Relaxed structures: Ta2W

The outermost plane of W on both faces of a (110) film of Ta2W was replaced by Mn, Nb or Mo. The film has 18 atoms in its cell. They relaxed, at the in-plane lattice that an earlier step gave it.

A (110) film of Ta2W, about 9 Å thick ({611} on the underlying cubic axes), relaxed in PBEsol (our DFT code):
18
Lattice="4.5961 0 0 0 7.0243 0 0 0 21.8895" pbc="T T F"
W 3.447 0.906 6.729
Ta 1.149 2.988 7.148
Ta 3.447 5.355 7.617
Ta 1.149 0.349 8.034
Ta 3.447 2.601 8.588
W 1.149 4.824 9.052
W 3.447 0.025 9.646
Ta 1.149 2.279 10.15
Ta 3.447 4.488 10.696
Ta 1.149 6.601 11.194
Ta 3.447 1.786 11.74
W 1.149 4.039 12.243
W 3.447 6.265 12.837
Ta 1.149 1.464 13.302
Ta 3.447 3.715 13.855
Ta 1.149 5.734 14.272
Ta 3.447 1.076 14.742
W 1.149 3.158 15.16

A (110) film of Ta2W, about 9 Å thick ({611} on the underlying cubic axes), relaxed in r2SCAN (VASP):
18
Lattice="4.5961 0 0 0 7.0243 0 0 0 21.8895" pbc="T T F"
W 3.447 0.926 6.653
Ta 1.149 3.022 7.09
Ta 3.447 5.368 7.577
Ta 1.149 0.358 7.987
Ta 3.447 2.594 8.545
W 1.149 4.822 9.029
W 3.447 0.029 9.628
Ta 1.149 2.284 10.141
Ta 3.447 4.486 10.696
Ta 1.149 6.603 11.193
Ta 3.447 1.781 11.749
W 1.149 4.036 12.262
W 3.447 6.267 12.861
Ta 1.149 1.471 13.344
Ta 3.447 3.707 13.903
Ta 1.149 5.721 14.313
Ta 3.447 1.043 14.8
W 1.149 3.139 15.237

A (110) film of Ta2W, about 9 Å thick ({611} on the underlying cubic axes), with Mn for the outermost W, spin-polarized, relaxed in PBEsol (our DFT code):
18
Lattice="4.5961 0 0 0 7.0243 0 0 0 21.431" pbc="T T F"
Mn 3.447 0.806 6.563
Ta 1.149 3.015 6.961
Ta 3.447 5.296 7.44
Ta 1.149 0.334 7.828
Ta 3.447 2.58 8.361
W 1.149 4.815 8.849
W 3.447 0.017 9.398
Ta 1.149 2.277 9.907
Ta 3.447 4.481 10.464
Ta 1.149 6.607 10.967
Ta 3.447 1.787 11.524
W 1.149 4.048 12.033
W 3.447 6.274 12.582
Ta 1.149 1.485 13.07
Ta 3.447 3.73 13.603
Ta 1.149 5.793 13.991
Ta 3.447 1.05 14.47
Mn 1.149 3.258 14.868

A (110) film of Ta2W, about 9 Å thick ({611} on the underlying cubic axes), with Mn for the outermost W, spin-polarized, relaxed in r2SCAN (VASP):
18
Lattice="4.5961 0 0 0 7.0243 0 0 0 21.431" pbc="T T F"
Mn 3.447 0.856 6.251
Ta 1.149 3.023 6.902
Ta 3.447 5.268 7.414
Ta 1.149 0.304 7.779
Ta 3.447 2.563 8.33
W 1.149 4.799 8.837
W 3.447 0.014 9.367
Ta 1.149 2.287 9.898
Ta 3.447 4.475 10.47
Ta 1.149 6.614 10.961
Ta 3.447 1.778 11.533
W 1.149 4.05 12.064
W 3.447 6.29 12.594
Ta 1.149 1.501 13.101
Ta 3.447 3.761 13.652
Ta 1.149 5.821 14.017
Ta 3.447 1.042 14.529
Mn 1.149 3.208 15.18

A (110) film of Ta2W, about 9 Å thick ({611} on the underlying cubic axes), with Nb for the outermost W, relaxed in PBEsol (our DFT code):
18
Lattice="4.5961 0 0 0 7.0243 0 0 0 21.431" pbc="T T F"
Nb 3.447 0.93 6.367
Ta 1.149 3.018 6.947
Ta 3.447 5.336 7.419
Ta 1.149 0.34 7.811
Ta 3.447 2.605 8.357
W 1.149 4.831 8.856
W 3.447 0.039 9.385
Ta 1.149 2.288 9.921
Ta 3.447 4.481 10.462
Ta 1.149 6.608 10.969
Ta 3.447 1.777 11.51
W 1.149 4.026 12.046
W 3.447 6.258 12.575
Ta 1.149 1.459 13.074
Ta 3.447 3.725 13.62
Ta 1.149 5.753 14.012
Ta 3.447 1.046 14.484
Nb 1.149 3.134 15.064

A (110) film of Ta2W, about 9 Å thick ({611} on the underlying cubic axes), with Nb for the outermost W, relaxed in r2SCAN (VASP):
18
Lattice="4.5961 0 0 0 7.0243 0 0 0 21.431" pbc="T T F"
Nb 3.447 0.946 6.274
Ta 1.149 3.051 6.889
Ta 3.447 5.343 7.378
Ta 1.149 0.339 7.764
Ta 3.447 2.594 8.313
W 1.149 4.828 8.838
W 3.447 0.041 9.368
Ta 1.149 2.296 9.911
Ta 3.447 4.479 10.461
Ta 1.149 6.61 10.97
Ta 3.447 1.769 11.52
W 1.149 4.024 12.063
W 3.447 6.261 12.593
Ta 1.149 1.47 13.118
Ta 3.447 3.725 13.667
Ta 1.149 5.746 14.053
Ta 3.447 1.014 14.542
Nb 1.149 3.119 15.157

A (110) film of Ta2W, about 9 Å thick ({611} on the underlying cubic axes), with Mo for the outermost W, relaxed in PBEsol (our DFT code):
18
Lattice="4.5961 0 0 0 7.0243 0 0 0 21.431" pbc="T T F"
Mo 3.447 0.835 6.492
Ta 1.149 3.043 6.936
Ta 3.447 5.346 7.39
Ta 1.149 0.361 7.802
Ta 3.447 2.578 8.334
W 1.149 4.828 8.832
W 3.447 0.019 9.424
Ta 1.149 2.279 9.916
Ta 3.447 4.479 10.461
Ta 1.149 6.61 10.97
Ta 3.447 1.786 11.515
W 1.149 4.045 12.007
W 3.447 6.261 12.599
Ta 1.149 1.487 13.097
Ta 3.447 3.704 13.629
Ta 1.149 5.743 14.041
Ta 3.447 1.022 14.495
Mo 1.149 3.23 14.939

A (110) film of Ta2W, about 9 Å thick ({611} on the underlying cubic axes), with Mo for the outermost W, relaxed in r2SCAN (VASP):
18
Lattice="4.5961 0 0 0 7.0243 0 0 0 21.431" pbc="T T F"
Mo 3.447 0.847 6.404
Ta 1.149 3.081 6.875
Ta 3.447 5.356 7.352
Ta 1.149 0.368 7.753
Ta 3.447 2.566 8.286
W 1.149 4.825 8.809
W 3.447 0.023 9.404
Ta 1.149 2.283 9.906
Ta 3.447 4.477 10.459
Ta 1.149 6.612 10.972
Ta 3.447 1.781 11.525
W 1.149 4.041 12.027
W 3.447 6.264 12.622
Ta 1.149 1.498 13.145
Ta 3.447 3.696 13.678
Ta 1.149 5.733 14.079
Ta 3.447 0.984 14.556
Mo 1.149 3.218 15.027
